Relaxed structures: PbSi4C3Ge2

Hydrostatic pressure was applied to PbSi4C3Ge2. The atoms and the lattice relaxed at each pressure.

PbSi4C3Ge2 (R3m), at 2 GPa, relaxed in r2SCAN+rVV10 (VASP):
{"group": "R3m", "cell": {"a": 3.141, "c": 52.038}, "sites": [["C", "3a", 0, 0, 0.0059], ["C", "3a", 0, 0, 0.3872], ["C", "3a", 0, 0, 0.6254], ["Ge", "3a", 0, 0, 0.1853], ["Ge", "3a", 0, 0, 0.7775], ["Pb", "3a", 0, 0, 0.5795], ["Si", "3a", 0, 0, 0.1393], ["Si", "3a", 0, 0, 0.35], ["Si", "3a", 0, 0, 0.7312], ["Si", "3a", 0, 0, 0.9687]]}

PbSi4C3Ge2 (R3m), at 2 GPa, relaxed in rev-vdW-DF2 (VASP):
{"group": "R3m", "cell": {"a": 3.144, "c": 52.427}, "sites": [["C", "3a", 0, 0, 0.0055], ["C", "3a", 0, 0, 0.3867], ["C", "3a", 0, 0, 0.6252], ["Ge", "3a", 0, 0, 0.1868], ["Ge", "3a", 0, 0, 0.7772], ["Pb", "3a", 0, 0, 0.5794], ["Si", "3a", 0, 0, 0.1405], ["Si", "3a", 0, 0, 0.3496], ["Si", "3a", 0, 0, 0.7307], ["Si", "3a", 0, 0, 0.9684]]}

PbSi4C3Ge2 (R3m), at 4 GPa, relaxed in r2SCAN+rVV10 (VASP):
{"group": "R3m", "cell": {"a": 3.126, "c": 51.62}, "sites": [["C", "3a", 0, 0, 0.3751], ["C", "3a", 0, 0, 0.6127], ["C", "3a", 0, 0, 0.9943], ["Ge", "3a", 0, 0, 0.2223], ["Ge", "3a", 0, 0, 0.814], ["Pb", "3a", 0, 0, 0.4211], ["Si", "3a", 0, 0, 0.0317], ["Si", "3a", 0, 0, 0.2686], ["Si", "3a", 0, 0, 0.6501], ["Si", "3a", 0, 0, 0.8601]]}

PbSi4C3Ge2 (R3m), at 4 GPa, relaxed in rev-vdW-DF2 (VASP):
{"group": "R3m", "cell": {"a": 3.112, "c": 52.391}, "sites": [["C", "3a", 0, 0, 0.0051], ["C", "3a", 0, 0, 0.3862], ["C", "3a", 0, 0, 0.6247], ["Ge", "3a", 0, 0, 0.1882], ["Ge", "3a", 0, 0, 0.7768], ["Pb", "3a", 0, 0, 0.5792], ["Si", "3a", 0, 0, 0.142], ["Si", "3a", 0, 0, 0.3493], ["Si", "3a", 0, 0, 0.7303], ["Si", "3a", 0, 0, 0.9681]]}

PbSi4C3Ge2 (R3m), at 6 GPa, relaxed in r2SCAN+rVV10 (VASP):
{"group": "R3m", "cell": {"a": 3.111, "c": 51.287}, "sites": [["C", "3a", 0, 0, 0.3754], ["C", "3a", 0, 0, 0.6127], ["C", "3a", 0, 0, 0.9944], ["Ge", "3a", 0, 0, 0.2221], ["Ge", "3a", 0, 0, 0.8135], ["Pb", "3a", 0, 0, 0.4215], ["Si", "3a", 0, 0, 0.0319], ["Si", "3a", 0, 0, 0.2685], ["Si", "3a", 0, 0, 0.6502], ["Si", "3a", 0, 0, 0.8597]]}

PbSi4C3Ge2 (R3m), at 6 GPa, relaxed in rev-vdW-DF2 (VASP):
{"group": "R3m", "cell": {"a": 3.095, "c": 52.076}, "sites": [["C", "3a", 0, 0, 0.0049], ["C", "3a", 0, 0, 0.3862], ["C", "3a", 0, 0, 0.6244], ["Ge", "3a", 0, 0, 0.1889], ["Ge", "3a", 0, 0, 0.7769], ["Pb", "3a", 0, 0, 0.5788], ["Si", "3a", 0, 0, 0.1425], ["Si", "3a", 0, 0, 0.3492], ["Si", "3a", 0, 0, 0.7303], ["Si", "3a", 0, 0, 0.9679]]}

PbSi4C3Ge2 (R3m), at 8 GPa, relaxed in r2SCAN+rVV10 (VASP):
{"group": "R3m", "cell": {"a": 3.097, "c": 51.0}, "sites": [["C", "3a", 0, 0, 0.3757], ["C", "3a", 0, 0, 0.6127], ["C", "3a", 0, 0, 0.9946], ["Ge", "3a", 0, 0, 0.222], ["Ge", "3a", 0, 0, 0.813], ["Pb", "3a", 0, 0, 0.4219], ["Si", "3a", 0, 0, 0.0322], ["Si", "3a", 0, 0, 0.2685], ["Si", "3a", 0, 0, 0.6503], ["Si", "3a", 0, 0, 0.8593]]}

PbSi4C3Ge2 (R3m), at 8 GPa, relaxed in rev-vdW-DF2 (VASP):
{"group": "R3m", "cell": {"a": 3.081, "c": 51.767}, "sites": [["C", "3a", 0, 0, 0.0048], ["C", "3a", 0, 0, 0.3862], ["C", "3a", 0, 0, 0.6241], ["Ge", "3a", 0, 0, 0.1892], ["Ge", "3a", 0, 0, 0.7771], ["Pb", "3a", 0, 0, 0.5785], ["Si", "3a", 0, 0, 0.1428], ["Si", "3a", 0, 0, 0.3492], ["Si", "3a", 0, 0, 0.7305], ["Si", "3a", 0, 0, 0.9677]]}
